Relaxed structures: MnCo4Ni3

A uniaxial stress strained MnCo4Ni3 along [001]. Positive strain is tensile. The atoms and the rest of the lattice relaxed, so that the only stress is the imposed one.

MnCo4Ni3 (P-4m2), -2% uniaxial strain along [001], spin-polarized, relaxed in PBE (Quantum ESPRESSO):
{"group": "P-4m2", "cell": {"a": 3.582, "c": 6.909}, "sites": [["Co", "1a", 0, 0, 0], ["Co", "1c", 0.5, 0.5, 0.5], ["Co", "2g", 0, 0.5, 0.2425], ["Mn", "1d", 0, 0, 0.5], ["Ni", "1b", 0.5, 0.5, 0], ["Ni", "2g", 0, 0.5, 0.7563]]}

MnCo4Ni3 (P-4m2), -1% uniaxial strain along [001], spin-polarized, relaxed in PBE (Quantum ESPRESSO):
{"group": "P-4m2", "cell": {"a": 3.569, "c": 6.979}, "sites": [["Co", "1a", 0, 0, 0], ["Co", "1c", 0.5, 0.5, 0.5], ["Co", "2g", 0, 0.5, 0.2424], ["Mn", "1d", 0, 0, 0.5], ["Ni", "1b", 0.5, 0.5, 0], ["Ni", "2g", 0, 0.5, 0.7562]]}

MnCo4Ni3 (P-4m2), +1% uniaxial strain along [001], spin-polarized, relaxed in PBE (Quantum ESPRESSO):
{"group": "P-4m2", "cell": {"a": 3.542, "c": 7.12}, "sites": [["Co", "1a", 0, 0, 0], ["Co", "1c", 0.5, 0.5, 0.5], ["Co", "2g", 0, 0.5, 0.2419], ["Mn", "1d", 0, 0, 0.5], ["Ni", "1b", 0.5, 0.5, 0], ["Ni", "2g", 0, 0.5, 0.7561]]}

MnCo4Ni3 (P-4m2), +2% uniaxial strain along [001], spin-polarized, relaxed in PBE (Quantum ESPRESSO):
{"group": "P-4m2", "cell": {"a": 3.529, "c": 7.191}, "sites": [["Co", "1a", 0, 0, 0], ["Co", "1c", 0.5, 0.5, 0.5], ["Co", "2g", 0, 0.5, 0.2417], ["Mn", "1d", 0, 0, 0.5], ["Ni", "1b", 0.5, 0.5, 0], ["Ni", "2g", 0, 0.5, 0.7559]]}

MnCo4Ni3 (P-4m2), +2% uniaxial strain along [001], other dimensions held, spin-polarized, relaxed in PBE (Quantum ESPRESSO):
{"group": "P-4m2", "cell": {"a": 3.554, "c": 7.191}, "sites": [["Co", "1a", 0, 0, 0], ["Co", "1c", 0.5, 0.5, 0.5], ["Co", "2g", 0, 0.5, 0.2415], ["Mn", "1d", 0, 0, 0.5], ["Ni", "1b", 0.5, 0.5, 0], ["Ni", "2g", 0, 0.5, 0.7562]]}
